Relaxed structures: TaWS4

Sheets with different numbers of (100) layers were taken from layered TaWS4, stacked as in the bulk. Indices refer to the conventional cell of the ordered crystal (C2/m). On the hexagonal axes of the simpler crystal in which Ta and W aren't told apart, (100) is of the type {0001}. Each sheet stands free in vacuum, and its atoms and in-plane lattice relaxed.

A sheet of TaWS4 (C2/m), 1 layer, relaxed in PBE+D3(BJ) (GPAW):
6
Lattice="3.2433 0 0 0 5.6297 0 0 0 16.1489" pbc="T T F"
S 1.622 0.917 6.499
S 0 3.782 6.526
Ta 0 1.857 8.075
W 1.622 4.708 8.075
S 0 3.782 9.624
S 1.622 0.917 9.652

A sheet of TaWS4 (C2/m), 2 layers, relaxed in PBE+D3(BJ) (GPAW):
12
Lattice="3.2375 0 0 0 5.6169 0 0 0 22.1342" pbc="T T F"
S 1.619 0.914 6.49
S 0 3.774 6.52
Ta 0 1.853 8.073
W 1.619 4.698 8.075
S 1.619 0.915 9.645
S 0 3.774 9.62
S 0 1.905 12.489
S 1.619 4.664 12.514
Ta 1.619 0.967 14.062
W 0 3.74 14.06
S 0 1.906 15.644
S 1.619 4.664 15.614
